Orthorhombic Hf4TiB5 from first principles

Hf4TiB5 was built from Hf4TiC5 (Immm; itself made from HfC by substitution) by replacing C by B.

We optimised the atoms and lattice with plane-wave r2SCAN in VASP, keeping the symmetry. For comparison we relaxed it with PBEsol (GPAW) and the machine-learned potential PET-OMat-S.

Computing times, on virtual CPUs of a shared Intel Xeon server
Method | k-points | One run
r2SCAN (VASP) | 9×9×9 | not given
r2SCAN (GPAW) | 9×9×9 | 27 min on 8 CPUs
PBEsol (GPAW) | 9×9×9 | 5.8 min on 8 CPUs
LAK (VASP) | 9×9×9 | not given
PET-OMat-S | n/a | under 1 s on 1 CPU
One run is the wall time to compute the 10-atom cell from scratch, at fixed geometry with those k-points, plus any analysis of its bands, orbitals and charges, which differs between methods.

The density of states is a broadened average over interpolated bands, and can be 20% or more from the value at the Fermi level itself.

The crystal is orthorhombic (Immm). Its primitive cell in fractional coordinates:
a, b, c = 3.386, 4.776, 8.893 Å; α, β, γ = 105.58°, 100.98°, 90°
B 0.9061 0.4061 0.8121
B 0.3 0.8 0.6001
B 0.7 0.2 0.3999
B 0.0939 0.5939 0.1879
B 0.5 0 0
Ti 0.5 0.5 0
Hf 0.9009 0.9009 0.8018
Hf 0.3019 0.3019 0.6038
Hf 0.6981 0.6981 0.3962
Hf 0.0991 0.0991 0.1982

At 0 K, PET-OMat-S finds no imaginary vibration in a supercell of 80 atoms.

Method | Formation energy (eV/atom) | Volume per atom (Å³) | Bulk modulus (GPa) | Density of states at E_F (states/eV per atom)
r2SCAN | −0.435 | 13.58 | n/a | 0.54
PBEsol | −0.382 | 13.36 | n/a | 0.55
PET-OMat-S | −0.386 | 13.64 | 167 | n/a

It has no band gap in r2SCAN, and the states at the Fermi level are mainly Hf d and B p.